InFeNAs (R3m)

This crystal was derived from InGaNAs (R3m; itself made from GaAs by substitution) by replacing Ga by Fe.

How was it computed?
Our DFT code relaxed the cell in r2SCAN, with our DFT code's soft PAW datasets, plane waves to 500 eV, Gaussian smearing of 0.1 eV. That geometry also served for the hybrid HSE12s (our DFT code).

Computing times, on virtual CPUs of a shared AMD EPYC server
Method | k-points | One run
r2SCAN (our DFT code) | 11×11×11 | 2.3 min on 4 CPUs
r2SCAN (VASP) | 11×11×11 | not given
TASK (VASP) | 11×11×11 | not given
HSE12s (our DFT code) | 6×6×6 | 2.3 min on 8 CPUs
One run is the wall time to compute the 8-atom cell from scratch, at fixed geometry with those k-points, plus any analysis of its bands, orbitals and charges, which differs between methods.

The cell's proportions changed by 36% as it relaxed. A machine-learned potential finds that this structure, once disturbed, distorts and gains at least 43 meV per atom. Relaxed with r2SCAN (VASP) in place of r2SCAN (our DFT code), this cell has proportions that differ by 4%, so its geometry is uncertain. r2SCAN tends to overstate a metal's moments. HSE12s is a refit of the screened hybrid HSE06, with more exact exchange of half the range. The density of states is a broadened average over interpolated bands, and can be 20% or more from the value at the Fermi level itself. The spins were started parallel, and another order may lie lower.

Where are the atoms?
The crystal is trigonal (R3m). Its primitive cell in fractional coordinates:
a, b, c = 3.199, 3.199, 15.314 Å; α, β, γ = 96°, 96°, 60°
N 0.9175 0.9175 0.7524
N 0.4545 0.4545 0.3635
Fe 0.2451 0.2451 0.7352
Fe 0.4949 0.4949 0.4847
As 0.1941 0.1941 0.5824
As 0.7078 0.7078 0.1235
In 0.9707 0.9707 0.912
In 0.7655 0.7655 0.2964

What does the calculation predict?
Property | Method and value
Formation energy (eV/atom) | r2SCAN gives 0.267
Spin moment per atom (μB) | r2SCAN gives 0.42, HSE12s gives 1.01
Volume per atom (Å³) | r2SCAN gives 16.85
Density of states at E_F (states/eV per atom) | r2SCAN gives 0.42

It has no band gap in r2SCAN, and the states at the Fermi level are mainly Fe d and As p. In VASP, r2SCAN converged to another spin state. LDA in our DFT code disagrees on the density of states at E_F, giving 0.71 states/eV per atom. PBEsol in the program VASP disagrees on the density of states at E_F, giving 0.68 states/eV per atom. The hybrid HSE06 in our DFT code has no result, as its electronic state failed the program's own checks.

What is known of its stability?
At 0 K, the machine-learned potential MACE-MPA-0 finds it unstable, with imaginary vibration in a supercell of 32 atoms (down to 175i cm⁻¹). In r2SCAN it is unstable against its elements.